Relaxed structures: Si3CGe2

One point defect at a time was put into Si3CGe2: Si vacancy (site 1 of 3); Si vacancy (site 2 of 3); Si vacancy (site 3 of 3). The perfect cell has 36 atoms. Its lattice was held, and the atoms relaxed.

Si3CGe2 (Cm), relaxed in r2SCAN+SOC:
{"group": "Cm", "cell": {"a": 12.108, "b": 3.659, "c": 5.172, "beta": 115.26}, "sites": [["C", "2a", 0.4997, 0.5, 0.9831], ["Ge", "2a", 0.1676, 0.5, 0.6714], ["Ge", "2a", 0.4976, 0, 0.1959], ["Si", "2a", 0.1449, 0, 0.9297], ["Si", "2a", 0.3328, 0, 0.3372], ["Si", "2a", 0.3575, 0.5, 0.6326]]}

A neutral Si vacancy (site 1 of 3) in Si3CGe2 (Cm), 36-atom cell, relaxed in r2SCAN (doubtful: the result may have an error that comes from the set-up or the analysis):
35
Lattice="-3.8497 -5.4879 -4.6747 3.8497 -5.4879 4.6747 -4.4097 0 9.3578" pbc="T T T"
Si -4.144 -5.488 -0.335
C -6.015 -5.488 -0.07
Ge -0.462 -9.201 0.901
Ge -0.481 -5.488 0.873
Ge -0.462 -1.774 0.901
Si -2.774 -5.488 1.56
Si -3.125 -7.33 2.939
Si -3.125 -3.646 2.939
Ge 0.729 -5.488 3.017
Ge 0.543 -9.115 3.152
Ge -5.498 -7.333 3.16
Ge -5.498 -3.643 3.16
Ge 0.543 -1.861 3.152
Si -0.297 -7.255 4.323
Si -0.297 -3.721 4.323
Si -6.312 -5.488 4.385
C -2.178 -7.295 4.576
C -2.178 -3.681 4.576
C -8.065 -5.488 4.903
Ge -2.724 -9.191 5.607
Ge -2.658 -5.488 5.551
Ge -2.724 -1.784 5.607
Si 1.08 -7.292 6.23
Si 1.08 -3.684 6.23
Si -4.929 -5.488 6.282
Si -5.338 -7.475 7.611
Si -5.338 -3.501 7.611
Si 0.718 -5.488 7.65
Ge -1.675 -5.488 7.767
Si -2.508 -7.284 9.05
Si -2.508 -3.691 9.05
C -4.388 -7.356 9.247
C -4.388 -3.62 9.247
Si -1.215 -6.89 10.999
Si -1.215 -4.086 10.999

A neutral Si vacancy (site 1 of 3) in Si3CGe2 (Cm), 36-atom cell, relaxed in PBEsol (doubtful: the result may have an error that comes from the set-up or the analysis):
35
Lattice="-3.8462 -5.4699 -4.6689 3.8462 -5.4699 4.6689 -4.4008 0 9.3421" pbc="T T T"
Si -4.146 -5.47 -0.331
C -6.011 -5.47 -0.062
Ge -0.463 -9.172 0.877
Ge -0.467 -5.47 0.872
Ge -0.463 -1.768 0.877
Si -2.763 -5.47 1.549
Si -3.119 -7.308 2.938
Si -3.119 -3.632 2.938
Ge 0.823 -5.47 2.995
Ge 0.544 -9.076 3.135
Ge 0.544 -1.864 3.135
Si -0.308 -7.208 4.315
Si -0.308 -3.732 4.315
Si -6.306 -5.47 4.375
C -2.182 -7.276 4.577
C -2.182 -3.664 4.577
C -8.071 -5.47 4.853
Ge -2.657 -5.47 5.539
Ge -2.731 -9.151 5.589
Ge -2.731 -1.789 5.589
Si 1.078 -7.264 6.209
Si 1.078 -3.676 6.209
Si -4.927 -5.47 6.274
Si -5.319 -7.458 7.597
Si -5.319 -3.482 7.597
Si 0.721 -5.47 7.651
Ge -1.642 -9.093 7.813
Ge -1.667 -5.47 7.758
Ge -1.642 -1.846 7.813
Si -2.503 -7.261 9.063
Si -2.503 -3.679 9.063
C -4.382 -7.332 9.238
C -4.382 -3.608 9.238
Si -1.217 -6.83 11.017
Si -1.217 -4.11 11.017

A neutral Si vacancy (site 2 of 3) in Si3CGe2 (Cm), 36-atom cell, relaxed in r2SCAN:
35
Lattice="-3.8497 -5.4879 -4.6747 3.8497 -5.4879 4.6747 -4.4097 0 9.3578" pbc="T T T"
Ge -3.259 -7.348 -1.531
Ge -3.285 -3.659 -1.477
Si -4.133 -5.508 -0.311
Ge -0.437 -5.508 0.916
Ge -0.437 -1.809 0.916
Ge -0.443 -9.146 0.994
Si -2.749 -5.479 1.568
Si -2.749 -1.838 1.568
Si -3.086 -7.294 2.958
Si -3.163 -3.659 2.952
Ge -5.476 -7.244 3.134
Ge 0.591 -5.457 3.144
Si -0.283 -7.297 4.364
Si -6.341 -5.46 4.4
Si -0.346 -3.659 4.354
C -2.144 -7.243 4.584
C -2.225 -3.659 4.613
C -2.144 -0.074 4.584
Ge -2.95 -9.146 5.526
Ge -2.687 -5.496 5.568
Ge -2.687 -1.821 5.568
Si -4.971 -5.657 6.307
Si 1.069 -3.659 6.265
Si 0.763 -5.512 7.633
Si -5.302 -3.659 7.629
Si -5.298 -7.677 7.682
Ge -1.725 -9.146 7.765
Ge -1.626 -5.561 7.809
Si -2.531 -3.659 8.758
Si -2.491 -7.345 9.075
C -4.369 -10.926 9.313
C -4.369 -7.367 9.313
C -4.32 -3.659 9.283
Si -1.122 -7.148 10.982
Si -1.448 -5.128 12.357

A neutral Si vacancy (site 2 of 3) in Si3CGe2 (Cm), 36-atom cell, relaxed in PBEsol:
35
Lattice="-3.8462 -5.4699 -4.6689 3.8462 -5.4699 4.6689 -4.4008 0 9.3421" pbc="T T T"
Ge -3.242 -7.319 -1.541
Ge -3.272 -3.647 -1.474
Si -4.137 -5.491 -0.306
Ge -0.432 -5.491 0.898
Ge -0.432 -1.802 0.898
Ge -0.442 -9.116 0.988
Si -2.741 -5.462 1.561
Si -2.741 -1.832 1.561
Si -3.158 -3.647 2.95
Si -3.079 -7.271 2.956
Ge -5.467 -7.215 3.126
Ge 0.604 -5.444 3.128
Si -0.354 -3.647 4.339
Si -0.291 -7.273 4.363
Si -6.336 -5.437 4.403
C -2.15 -7.224 4.588
C -2.229 -3.647 4.611
C -2.15 -0.069 4.588
Ge -2.969 -9.116 5.511
Ge -2.688 -5.474 5.555
Ge -2.688 -1.819 5.555
Si 1.064 -3.647 6.245
Si -4.967 -5.651 6.307
Si 0.767 -5.492 7.625
Si -5.276 -3.647 7.62
Ge -1.725 -9.116 7.743
Si -5.268 -7.692 7.654
Ge -1.62 -5.548 7.795
Si -2.505 -3.647 8.779
Si -2.489 -7.326 9.072
C -4.366 -10.887 9.296
C -4.366 -7.346 9.296
C -4.308 -3.647 9.277
Si -1.121 -7.112 10.976
Si -1.422 -5.071 12.323

A neutral Si vacancy (site 3 of 3) in Si3CGe2 (Cm), 36-atom cell, relaxed in r2SCAN (doubtful: the result may have an error that comes from the set-up or the analysis):
35
Lattice="-3.8497 -5.4879 -4.6747 3.8497 -5.4879 4.6747 -4.4097 0 9.3578" pbc="T T T"
Ge -3.291 -3.659 -1.517
Si -4.145 -5.595 -0.328
Ge -0.408 -9.146 0.914
Ge -0.426 -5.433 0.97
Ge -0.426 -1.884 0.97
Si -2.763 -5.48 1.569
Si -2.763 -1.837 1.569
Si -3.106 -7.35 2.882
Si -3.165 -3.659 2.952
Ge -5.485 -7.331 3.117
Ge 0.563 -5.157 3.296
Ge 0.563 -2.16 3.296
Si -0.296 -7.21 4.346
Si -6.316 -5.498 4.346
C -2.172 -7.315 4.546
C -8.178 -5.491 4.627
C -2.505 -3.659 4.657
Ge -2.659 -9.146 5.53
Ge -2.679 -5.433 5.577
Ge -2.679 -1.884 5.577
Si 1.114 -3.659 6.055
Si -4.942 -9.146 6.255
Si -5.001 -5.51 6.291
Si 0.743 -5.455 7.557
Si -5.325 -7.346 7.687
Si -5.319 -3.659 7.654
Ge -1.699 -9.146 7.764
Ge -1.636 -5.474 7.792
Si -2.466 -7.307 9.021
Si -2.486 -3.659 9.032
C 1.677 -5.491 9.22
C -4.328 -7.314 9.302
C -4.361 -3.659 9.288
Si -1.152 -7.295 10.966
Si -1.476 -5.459 12.362

A neutral Si vacancy (site 3 of 3) in Si3CGe2 (Cm), 36-atom cell, relaxed in PBEsol (doubtful: the result may have an error that comes from the set-up or the analysis):
35
Lattice="-3.8462 -5.4699 -4.6689 3.8462 -5.4699 4.6689 -4.4008 0 9.3421" pbc="T T T"
Ge -3.286 -3.647 -1.517
Si -4.142 -5.591 -0.338
Ge -0.419 -9.116 0.913
Ge -0.411 -5.426 0.971
Ge -0.411 -1.868 0.971
Si -2.753 -5.47 1.551
Si -3.089 -7.341 2.874
Si -3.145 -3.647 2.938
Ge -5.466 -7.306 3.102
Ge 0.539 -5.072 3.324
Ge 0.539 -2.222 3.324
Si -0.296 -7.172 4.331
Si -6.314 -5.478 4.347
C -2.169 -7.289 4.539
C -8.171 -5.47 4.627
C -2.483 -3.647 4.644
Ge -2.649 -9.116 5.506
Ge -2.667 -5.424 5.552
Ge -2.667 -1.869 5.552
Si 1.076 -3.647 5.991
Si -4.931 -9.116 6.249
Si 1.093 -7.293 6.22
Si -4.99 -5.498 6.282
Si 0.757 -5.422 7.543
Ge -1.681 -9.116 7.739
Si -5.332 -7.323 7.692
Si -5.302 -3.647 7.651
Ge -1.62 -5.457 7.771
Si -2.467 -7.285 9.016
Si -2.486 -3.647 9.03
C 1.677 -5.475 9.208
C -4.324 -7.293 9.296
C -4.352 -3.647 9.284
Si -1.143 -7.265 10.951
Si -1.486 -5.44 12.361

A neutral Si vacancy (site 3 of 3) in Si3CGe2 (Cm), 36-atom cell, relaxed in r2SCAN+SOC (doubtful: the result may have an error that comes from the set-up or the analysis):
35
Lattice="-3.85 -5.4882 -4.6754 3.85 -5.4882 4.6754 -4.4083 0 9.3578" pbc="T T T"
Ge -3.292 -3.659 -1.518
Si -4.145 -5.596 -0.329
Ge -0.408 -9.147 0.914
Ge -0.427 -5.433 0.97
Ge -0.427 -1.884 0.97
Si -2.764 -5.48 1.569
Si -2.764 -1.837 1.569
Si -3.106 -7.351 2.883
Si -3.166 -3.659 2.952
Ge -5.484 -7.333 3.117
Ge 0.564 -5.157 3.296
Ge 0.564 -2.16 3.296
Si -0.295 -7.21 4.346
Si -6.315 -5.499 4.345
C -2.171 -7.315 4.546
C -8.177 -5.491 4.626
C -2.502 -3.659 4.657
Ge -2.658 -9.147 5.531
Ge -2.678 -5.432 5.576
Ge -2.678 -1.886 5.576
Si 1.114 -3.659 6.055
Si -4.941 -9.147 6.255
Si -5 -5.51 6.29
Si 0.744 -5.455 7.558
Si -5.323 -7.346 7.687
Si -5.318 -3.659 7.654
Ge -1.699 -9.147 7.764
Ge -1.634 -5.473 7.792
Si -2.465 -7.307 9.021
Si -2.486 -3.659 9.034
C 1.679 -5.491 9.221
C -4.327 -7.315 9.302
C -4.361 -3.659 9.288
Si -1.15 -7.295 10.966
Si -1.474 -5.46 12.362
